Relaxed structures: CaMnF6

Biaxial strain was applied to CaMnF6 in the (0001) plane. Positive strain is tensile. Indices refer to the conventional cell of the ordered crystal (R-3). The atoms and the rest of the lattice relaxed, so that the only stress is the imposed one.

CaMnF6 (R-3), spin-polarized, relaxed in HSE06 (doubtful: two programs disagree under PBEsol):
{"group": "R-3", "cell": {"a": 5.558, "c": 14.054}, "sites": [["Ca", "3a", 0, 0, 0], ["F", "18f", 0.0412, 0.4443, 0.2406], ["Mn", "3b", 0, 0, 0.5]]}

CaMnF6 (R-3), spin-polarized, relaxed in HISS:
{"group": "R-3", "cell": {"a": 5.574, "c": 14.015}, "sites": [["Ca", "3a", 0, 0, 0], ["F", "18f", 0.0411, 0.4516, 0.2404], ["Mn", "3b", 0, 0, 0.5]]}

CaMnF6 (R-3), +0.5% biaxial strain in the (0001) plane, spin-polarized, relaxed in HSE06:
{"group": "R-3", "cell": {"a": 5.581, "c": 14.025}, "sites": [["Ca", "3a", 0, 0, 0], ["F", "18f", 0.0412, 0.5932, 0.2407], ["Mn", "3b", 0, 0, 0.5]]}

CaMnF6 (R-3), +0.5% biaxial strain in the (0001) plane, spin-polarized, relaxed in PBEsol:
{"group": "R-3", "cell": {"a": 5.418, "c": 14.005}, "sites": [["Ca", "3a", 0, 0, 0], ["F", "18f", 0.0416, 0.4198, 0.2411], ["Mn", "3b", 0, 0, 0.5]]}

CaMnF6 (R-3), +0.5% biaxial strain in the (0001) plane, spin-polarized, relaxed in r2SCAN (doubtful: it relaxed to a cell whose proportions differ from the given one's by over 8%):
{"group": "R-3", "cell": {"a": 5.22, "c": 14.167}, "sites": [["Ca", "3a", 0, 0, 0], ["F", "18f", 0.0126, 0.288, 0.5739], ["Mn", "3b", 0, 0, 0.5]]}

CaMnF6 (R-3), +0.5% biaxial strain in the (0001) plane, spin-polarized, relaxed in r2SCAN+rVV10 (doubtful: it relaxed to a cell whose proportions differ from the given one's by over 8%):
{"group": "R-3", "cell": {"a": 5.065, "c": 14.209}, "sites": [["Ca", "3a", 0, 0, 0], ["F", "18f", 0.0078, 0.7139, 0.4261], ["Mn", "3b", 0, 0, 0.5]]}

CaMnF6 (R-3), +0.5% biaxial strain in the (0001) plane, spin-polarized, relaxed in HISS:
{"group": "R-3", "cell": {"a": 5.605, "c": 13.986}, "sites": [["Ca", "3a", 0, 0, 0], ["F", "18f", 0.0409, 0.4578, 0.2405], ["Mn", "3b", 0, 0, 0.5]]}

CaMnF6 (R-3), +1% biaxial strain in the (0001) plane, spin-polarized, relaxed in HSE06:
{"group": "R-3", "cell": {"a": 5.609, "c": 13.994}, "sites": [["Ca", "3a", 0, 0, 0], ["F", "18f", 0.0411, 0.5885, 0.2408], ["Mn", "3b", 0, 0, 0.5]]}

CaMnF6 (R-3), +1% biaxial strain in the (0001) plane, spin-polarized, relaxed in PBEsol:
{"group": "R-3", "cell": {"a": 5.445, "c": 13.969}, "sites": [["Ca", "3a", 0, 0, 0], ["F", "18f", 0.0415, 0.4233, 0.2413], ["Mn", "3b", 0, 0, 0.5]]}

CaMnF6 (R-3), +1% biaxial strain in the (0001) plane, spin-polarized, relaxed in r2SCAN:
{"group": "R-3", "cell": {"a": 5.246, "c": 14.129}, "sites": [["Ca", "3a", 0, 0, 0], ["F", "18f", 0.0155, 0.2881, 0.5741], ["Mn", "3b", 0, 0, 0.5]]}

CaMnF6 (R-3), +1% biaxial strain in the (0001) plane, spin-polarized, relaxed in r2SCAN+rVV10 (doubtful: it relaxed to a cell whose proportions differ from the given one's by over 8%):
{"group": "R-3", "cell": {"a": 5.09, "c": 14.125}, "sites": [["Ca", "3a", 0, 0, 0], ["F", "18f", 0.007, 0.7148, 0.4258], ["Mn", "3b", 0, 0, 0.5]]}

CaMnF6 (R-3), +1% biaxial strain in the (0001) plane, spin-polarized, relaxed in HISS:
{"group": "R-3", "cell": {"a": 5.633, "c": 13.948}, "sites": [["Ca", "3a", 0, 0, 0], ["F", "18f", 0.0409, 0.4626, 0.2407], ["Mn", "3b", 0, 0, 0.5]]}

CaMnF6 (R-3), +1.5% biaxial strain in the (0001) plane, spin-polarized, relaxed in HSE06 (doubtful: two programs disagree under PBEsol):
{"group": "R-3", "cell": {"a": 5.637, "c": 13.972}, "sites": [["Ca", "3a", 0, 0, 0], ["F", "18f", 0.0408, 0.4584, 0.2409], ["Mn", "3b", 0, 0, 0.5]]}

CaMnF6 (R-3), +1.5% biaxial strain in the (0001) plane, spin-polarized, relaxed in PBEsol (doubtful: two programs disagree under PBEsol):
{"group": "R-3", "cell": {"a": 5.472, "c": 13.931}, "sites": [["Ca", "3a", 0, 0, 0], ["F", "18f", 0.0415, 0.4269, 0.2414], ["Mn", "3b", 0, 0, 0.5]]}

CaMnF6 (R-3), +1.5% biaxial strain in the (0001) plane, spin-polarized, relaxed in r2SCAN (doubtful: two programs disagree under PBEsol):
{"group": "R-3", "cell": {"a": 5.272, "c": 14.092}, "sites": [["Ca", "3a", 0, 0, 0], ["F", "18f", 0.0184, 0.7302, 0.5742], ["Mn", "3b", 0, 0, 0.5]]}

CaMnF6 (R-3), +1.5% biaxial strain in the (0001) plane, spin-polarized, relaxed in r2SCAN+rVV10 (doubtful: it relaxed to a cell whose proportions differ from the given one's by over 8%):
{"group": "R-3", "cell": {"a": 5.115, "c": 14.12}, "sites": [["Ca", "3a", 0, 0, 0], ["F", "18f", 0.0033, 0.714, 0.4258], ["Mn", "3b", 0, 0, 0.5]]}

CaMnF6 (R-3), +1.5% biaxial strain in the (0001) plane, spin-polarized, relaxed in HISS:
{"group": "R-3", "cell": {"a": 5.661, "c": 13.946}, "sites": [["Ca", "3a", 0, 0, 0], ["F", "18f", 0.0404, 0.4712, 0.2407], ["Mn", "3b", 0, 0, 0.5]]}

CaMnF6 (R-3), +1.5% biaxial strain in the (0001) plane, other dimensions held, spin-polarized, relaxed in HSE06:
{"group": "R-3", "cell": {"a": 5.637, "c": 14.054}, "sites": [["Ca", "3a", 0, 0, 0], ["F", "18f", 0.0401, 0.4609, 0.2406], ["Mn", "3b", 0, 0, 0.5]]}

CaMnF6 (R-3), +1.5% biaxial strain in the (0001) plane, other dimensions held, spin-polarized, relaxed in PBEsol:
{"group": "R-3", "cell": {"a": 5.472, "c": 14.028}, "sites": [["Ca", "3a", 0, 0, 0], ["F", "18f", 0.0405, 0.4292, 0.241], ["Mn", "3b", 0, 0, 0.5]]}

CaMnF6 (R-3), +1.5% biaxial strain in the (0001) plane, other dimensions held, spin-polarized, relaxed in r2SCAN (doubtful: it relaxed to a cell whose proportions differ from the given one's by over 8%):
{"group": "R-3", "cell": {"a": 5.272, "c": 14.208}, "sites": [["Ca", "3a", 0, 0, 0], ["F", "18f", 0.0215, 0.7322, 0.5738], ["Mn", "3b", 0, 0, 0.5]]}

CaMnF6 (R-3), +1.5% biaxial strain in the (0001) plane, other dimensions held, spin-polarized, relaxed in r2SCAN+rVV10 (doubtful: it relaxed to a cell whose proportions differ from the given one's by over 8%):
{"group": "R-3", "cell": {"a": 5.115, "c": 14.222}, "sites": [["Ca", "3a", 0, 0, 0], ["F", "18f", 0.0009, 0.7131, 0.4262], ["Mn", "3b", 0, 0, 0.5]]}

CaMnF6 (R-3), +1.5% biaxial strain in the (0001) plane, other dimensions held, spin-polarized, relaxed in HISS:
{"group": "R-3", "cell": {"a": 5.661, "c": 14.02}, "sites": [["Ca", "3a", 0, 0, 0], ["F", "18f", 0.0397, 0.4746, 0.2404], ["Mn", "3b", 0, 0, 0.5]]}
